Relaxed structures from a DFT study of Al on Ga's site in Ga2O3 (R-3c); neutral

They can include metastable forms, forms that only their symmetry keeps from distorting, and reference structures, such as a clean host or a free molecule. Many lattices were held, and may come from another functional.

A supercell with the defect (1 Al, 31 Ga and 48 O atoms), relaxed in r2SCAN:
80
Lattice="-4.9964 -8.6539 0 -9.9927 0 0 -4.9964 -2.8846 -8.9768" pbc="T T T"
Ga -14.989 -8.653 -8.685
Ga -9.983 -8.676 -8.667
Ga -12.515 -4.323 -8.667
Ga -7.479 -4.307 -8.667
O -13.996 -10.099 -7.859
O -16.736 -8.788 -7.858
O -11.733 -8.78 -7.857
O -14.234 -7.069 -7.858
O -9.239 -7.087 -7.853
O -11.512 -5.763 -7.854
O -6.513 -5.77 -7.858
O -9.226 -4.454 -7.853
O -11.732 -2.753 -7.857
O -9.048 -10.153 -7.836
O -14.261 -4.393 -7.834
O -6.669 -2.757 -7.835
Ga -12.492 -7.211 -7.028
Ga -7.494 -7.213 -7.028
Ga -9.991 -2.883 -7.029
Al -4.996 -2.885 -6.971
Ga -17.5 -10.106 -6.444
Ga -12.476 -10.103 -6.444
Ga -14.99 -5.753 -6.444
Ga -9.992 -5.769 -6.438
O -15.751 -10.229 -5.616
O -10.721 -10.246 -5.643
O -13.246 -8.531 -5.616
O -8.253 -8.529 -5.614
O -15.969 -7.206 -5.615
O -10.975 -7.214 -5.611
O -13.25 -5.899 -5.614
O -8.25 -5.9 -5.612
O -10.754 -4.198 -5.612
O -5.754 -4.164 -5.644
O -13.504 -2.901 -5.642
O -8.474 -2.883 -5.613
Ga -14.989 -8.654 -4.789
Ga -9.993 -8.662 -4.789
Ga -12.497 -4.323 -4.789
Ga -7.488 -4.324 -4.789
Ga -12.49 -7.212 -4.195
Ga -7.494 -7.21 -4.195
Ga -9.993 -2.884 -4.195
Ga -4.996 -2.884 -4.183
O -11.504 -8.659 -3.378
O -6.512 -8.654 -3.37
O -14.23 -7.339 -3.368
O -9.232 -7.341 -3.365
O -11.737 -5.638 -3.365
O -6.735 -5.631 -3.377
O -9.009 -4.324 -3.366
O -4.016 -4.33 -3.37
O -11.739 -3.014 -3.377
O -6.737 -3.008 -3.369
O -9.235 -1.311 -3.368
O -4.235 -1.312 -3.369
Ga -9.993 -5.769 -2.541
Ga -5.001 -5.77 -2.534
Ga -7.493 -1.438 -2.534
Ga -2.495 -1.445 -2.534
Ga -14.989 -8.654 -1.951
Ga -9.988 -8.654 -1.946
Ga -12.493 -4.331 -1.946
Ga -7.496 -4.323 -1.946
O -13.246 -8.786 -1.129
O -8.244 -8.785 -1.113
O -10.752 -7.085 -1.123
O -5.756 -7.082 -1.129
O -13.476 -5.776 -1.111
O -8.476 -5.769 -1.121
O -10.75 -4.458 -1.123
O -5.755 -4.459 -1.124
O -8.258 -2.751 -1.112
O -3.256 -2.758 -1.124
O -10.976 -1.444 -1.127
O -5.979 -1.441 -1.122
Ga -12.493 -7.221 -0.29
Ga -7.486 -7.21 -0.29
Ga -9.999 -2.879 -0.29
Ga -4.996 -2.885 -0.296

A supercell with the defect (1 Al, 63 Ga and 96 O atoms), relaxed in r2SCAN:
160
Lattice="9.9927 -5.7693 -4.4884 0 11.5386 -4.4884 9.9927 5.7693 4.4884" pbc="T T T"
O 10.72 4.259 -7.834
O 8.322 5.895 -7.834
O 10.937 7.154 -7.834
Al 9.993 5.769 -6.971
Ga 9.991 2.9 -6.443
Ga 7.509 7.206 -6.443
Ga 12.479 7.203 -6.443
O 9.234 -1.575 -5.61
O 9.013 1.448 -5.612
O 6.741 2.759 -5.612
O 11.729 2.757 -5.611
O 9.237 4.491 -5.643
O 14.226 4.458 -5.612
O 6.516 5.772 -5.611
O 11.478 5.754 -5.643
O 4.238 7.084 -5.61
O 9.263 7.063 -5.643
O 14.224 7.082 -5.612
O 6.74 8.778 -5.612
O 11.734 8.779 -5.611
O 9.011 10.091 -5.612
Ga 9.99 -0.005 -4.785
Ga 7.502 4.332 -4.791
Ga 12.483 4.331 -4.791
Ga 9.993 8.645 -4.791
Ga 4.994 8.659 -4.785
Ga 14.995 8.654 -4.785
Ga 10.003 -2.909 -4.177
Ga 7.497 1.445 -4.196
Ga 12.49 1.443 -4.192
Ga 4.997 5.77 -4.192
Ga 9.993 5.769 -4.185
Ga 14.986 5.77 -4.196
Ga 2.472 10.1 -4.178
Ga 7.496 10.093 -4.195
Ga 12.491 10.096 -4.192
Ga 17.504 10.118 -4.177
O 8.253 -3.014 -3.368
O 13.237 -3.021 -3.368
O 5.754 -1.314 -3.367
O 10.75 -1.322 -3.364
O 8.478 0 -3.367
O 13.473 0 -3.364
O 5.757 1.313 -3.367
O 10.751 1.308 -3.365
O 15.748 1.311 -3.363
O 3.255 3.015 -3.363
O 8.258 3.021 -3.376
O 13.248 3.016 -3.366
O 5.981 4.327 -3.366
O 10.972 4.325 -3.372
O 15.97 4.329 -3.367
O 3.256 5.64 -3.364
O 8.252 5.643 -3.372
O 13.241 5.641 -3.376
O 5.751 7.343 -3.365
O 10.754 7.34 -3.372
O 15.747 7.342 -3.367
O 0.758 7.355 -3.368
O 8.48 8.646 -3.376
O 3.473 8.659 -3.365
O 13.477 8.656 -3.365
O 18.469 8.654 -3.368
O 5.754 9.966 -3.367
O 10.75 9.965 -3.366
O 15.756 9.971 -3.364
O 3.257 11.668 -3.368
O 8.252 11.666 -3.367
O 13.25 11.668 -3.364
O 10.977 12.982 -3.363
O 15.984 12.974 -3.368
Ga 7.494 -1.443 -2.54
Ga 12.492 -1.444 -2.537
Ga 4.997 2.884 -2.539
Ga 9.993 2.881 -2.538
Ga 14.989 2.886 -2.539
Ga 2.497 7.212 -2.537
Ga 7.491 7.213 -2.538
Ga 12.494 7.214 -2.538
Ga 17.489 7.212 -2.541
Ga 4.996 11.54 -2.54
Ga 9.992 11.538 -2.539
Ga 14.99 11.54 -2.537
Ga 7.493 4.327 -1.951
Ga 12.492 4.326 -1.951
Ga 9.993 8.655 -1.951
Ga 4.996 0 -1.947
Ga 9.993 -0.004 -1.95
Ga 14.993 0 -1.944
Ga 2.496 4.323 -1.944
Ga 17.488 4.327 -1.947
Ga 4.993 8.655 -1.95
Ga 14.992 8.656 -1.95
Ga 7.495 12.982 -1.947
Ga 12.489 12.985 -1.944
O 4.011 -1.44 -1.122
O 14.008 -1.443 -1.122
O 6.738 -0.131 -1.123
O 11.733 -0.132 -1.12
O 16.737 -0.127 -1.111
O 4.237 1.572 -1.121
O 9.235 1.571 -1.124
O 14.232 1.572 -1.119
O 1.514 2.877 -1.111
O 6.512 2.884 -1.124
O 11.509 2.884 -1.123
O 16.505 2.884 -1.121
O 4.237 4.196 -1.119
O 9.235 4.198 -1.125
O 14.231 4.198 -1.124
O 1.739 5.898 -1.122
O 6.736 5.899 -1.123
O 11.733 5.899 -1.125
O 16.73 5.901 -1.123
O 4.012 7.212 -1.12
O 9.01 7.211 -1.125
O 14.008 7.212 -1.123
O 6.735 8.525 -1.123
O 11.734 8.525 -1.123
O 9.234 10.226 -1.124
O 14.233 10.227 -1.12
O 6.51 11.538 -1.123
O 11.508 11.54 -1.118
O 9.235 12.852 -1.121
O 6.74 14.554 -1.122
O 11.727 14.558 -1.111
Ga 2.495 1.433 -0.289
Ga 7.494 1.442 -0.294
Ga 12.491 1.441 -0.292
Ga 17.497 1.444 -0.289
Ga 4.996 5.769 -0.292
Ga 9.993 5.769 -0.294
Ga 14.99 5.769 -0.294
Ga 7.494 10.097 -0.294
Ga 12.492 10.097 -0.292
Ga 9.986 14.431 -0.289
Ga 4.991 2.883 0.296
Ga 9.993 2.886 0.296
Ga 14.993 2.881 0.296
Ga 7.495 7.211 0.296
Ga 12.49 7.212 0.296
Ga 9.994 11.544 0.296
O 5.978 1.443 1.121
O 8.253 2.753 1.12
O 13.251 2.755 1.126
O 5.753 4.456 1.126
O 10.753 4.457 1.122
O 8.476 5.767 1.122
O 13.475 5.771 1.12
O 10.75 7.084 1.122
O 8.251 8.784 1.12
O 10.975 10.098 1.126
O 8.254 11.41 1.121
Ga 7.495 4.323 1.954
Ga 12.494 4.329 1.954
Ga 9.989 8.655 1.954
Ga 9.993 5.769 2.541
O 9.009 4.327 3.362
O 11.733 5.639 3.362
O 9.235 7.342 3.362

A supercell with the defect (1 Al, 31 Ga and 48 O atoms), relaxed in HSE06:
80
Lattice="-4.9859 -8.6358 0 -9.9717 0 0 -4.9859 -2.8786 -8.9693" pbc="T T T"
Ga -9.962 -8.658 -8.654
Ga -14.957 -8.635 -8.673
Ga -12.489 -4.314 -8.654
Ga -7.463 -4.298 -8.654
O -13.97 -10.078 -7.852
O -16.699 -8.767 -7.851
O -14.203 -7.057 -7.851
O -6.502 -5.758 -7.851
O -9.029 -10.129 -7.827
O -11.707 -8.759 -7.85
O -9.218 -7.074 -7.846
O -11.491 -5.751 -7.847
O -14.228 -4.385 -7.826
O -9.206 -4.442 -7.846
O -6.657 -2.752 -7.826
O -11.706 -2.749 -7.85
Ga -12.466 -7.196 -7.026
Ga -7.478 -7.198 -7.026
Ga -9.97 -2.877 -7.026
Al -4.985 -2.879 -6.963
Ga -17.464 -10.084 -6.434
Ga -12.45 -10.083 -6.434
Ga -9.972 -5.757 -6.428
Ga -14.958 -5.741 -6.434
O -15.72 -10.206 -5.611
O -10.701 -10.222 -5.635
O -13.219 -8.515 -5.61
O -8.237 -8.513 -5.608
O -15.933 -7.191 -5.609
O -10.949 -7.199 -5.606
O -13.224 -5.885 -5.608
O -8.234 -5.885 -5.607
O -10.732 -4.192 -5.606
O -5.743 -4.159 -5.635
O -13.472 -2.894 -5.634
O -8.454 -2.877 -5.607
Ga -14.958 -8.636 -4.789
Ga -9.972 -8.643 -4.788
Ga -12.47 -4.315 -4.788
Ga -7.473 -4.315 -4.788
Ga -12.464 -7.197 -4.186
Ga -7.478 -7.195 -4.186
Ga -9.972 -2.877 -4.186
Ga -4.986 -2.878 -4.172
O -11.482 -8.64 -3.374
O -6.501 -8.636 -3.365
O -14.199 -7.321 -3.364
O -9.211 -7.324 -3.361
O -11.711 -5.628 -3.361
O -6.72 -5.621 -3.373
O -8.993 -4.315 -3.362
O -4.01 -4.321 -3.366
O -11.713 -3.005 -3.373
O -6.722 -3 -3.365
O -9.214 -1.31 -3.364
O -4.225 -1.311 -3.365
Ga -9.971 -5.757 -2.543
Ga -4.991 -5.758 -2.535
Ga -7.477 -1.434 -2.535
Ga -2.489 -1.443 -2.535
Ga -14.957 -8.636 -1.944
Ga -9.967 -8.636 -1.939
Ga -12.467 -4.322 -1.939
Ga -7.481 -4.314 -1.939
O -13.22 -8.765 -1.126
O -8.228 -8.764 -1.11
O -10.73 -7.072 -1.121
O -5.745 -7.07 -1.126
O -13.446 -5.765 -1.109
O -8.456 -5.757 -1.12
O -10.729 -4.447 -1.121
O -5.744 -4.448 -1.122
O -3.25 -2.755 -1.122
O -8.242 -2.747 -1.11
O -10.951 -1.441 -1.125
O -5.963 -1.438 -1.121
Ga -12.466 -7.205 -0.293
Ga -7.471 -7.194 -0.293
Ga -9.979 -2.874 -0.294
Ga -4.986 -2.879 -0.3

A supercell with the defect (1 Al, 31 Ga and 48 O atoms), relaxed in PBEsol:
80
Lattice="-5.0039 -8.667 0 -10.0078 0 0 -5.0039 -2.889 -8.9679" pbc="T T T"
Ga -15.011 -8.666 -8.667
Ga -9.998 -8.689 -8.649
Ga -12.533 -4.33 -8.649
Ga -7.491 -4.313 -8.649
O -14.016 -10.114 -7.85
O -9.058 -10.167 -7.83
O -16.761 -8.802 -7.848
O -11.751 -8.794 -7.848
O -14.257 -7.079 -7.848
O -9.254 -7.095 -7.844
O -11.528 -5.772 -7.846
O -6.521 -5.779 -7.85
O -9.241 -4.462 -7.844
O -14.282 -4.403 -7.828
O -11.751 -2.755 -7.847
O -6.683 -2.758 -7.828
Ga -12.511 -7.221 -7.029
Ga -7.506 -7.223 -7.029
Ga -10.006 -2.888 -7.029
Al -5.003 -2.889 -6.964
Ga -17.525 -10.12 -6.429
Ga -12.496 -10.118 -6.429
Ga -15.013 -5.763 -6.429
Ga -10.008 -5.778 -6.423
O -10.736 -10.263 -5.637
O -15.773 -10.247 -5.609
O -13.265 -8.542 -5.609
O -8.266 -8.541 -5.608
O -15.996 -7.217 -5.607
O -10.993 -7.225 -5.604
O -13.269 -5.91 -5.608
O -8.261 -5.911 -5.606
O -10.769 -4.204 -5.606
O -5.762 -4.171 -5.637
O -13.525 -2.905 -5.635
O -8.488 -2.888 -5.606
Ga -15.012 -8.668 -4.792
Ga -10.008 -8.675 -4.791
Ga -12.516 -4.33 -4.791
Ga -7.499 -4.331 -4.791
Ga -12.509 -7.222 -4.181
Ga -7.505 -7.221 -4.181
Ga -10.008 -2.888 -4.181
Ga -5.003 -2.888 -4.165
O -11.519 -8.672 -3.374
O -6.52 -8.667 -3.366
O -14.252 -7.351 -3.364
O -9.247 -7.354 -3.36
O -11.756 -5.644 -3.36
O -6.747 -5.637 -3.372
O -9.02 -4.331 -3.362
O -4.02 -4.337 -3.366
O -11.757 -3.019 -3.372
O -6.748 -3.014 -3.364
O -9.25 -1.31 -3.364
O -4.243 -1.311 -3.364
Ga -10.008 -5.778 -2.546
Ga -5.008 -5.779 -2.538
Ga -7.505 -1.44 -2.538
Ga -2.499 -1.447 -2.538
Ga -15.011 -8.667 -1.94
Ga -10.004 -8.667 -1.934
Ga -12.511 -4.337 -1.934
Ga -7.508 -4.331 -1.934
O -13.264 -8.801 -1.127
O -8.256 -8.8 -1.111
O -10.768 -7.094 -1.12
O -5.764 -7.092 -1.127
O -13.498 -5.785 -1.109
O -8.491 -5.779 -1.119
O -10.764 -4.467 -1.121
O -5.762 -4.469 -1.121
O -8.269 -2.754 -1.111
O -3.26 -2.761 -1.121
O -10.995 -1.446 -1.125
O -5.99 -1.443 -1.119
Ga -12.513 -7.231 -0.296
Ga -7.497 -7.222 -0.296
Ga -10.013 -2.883 -0.297
Ga -5.004 -2.89 -0.303
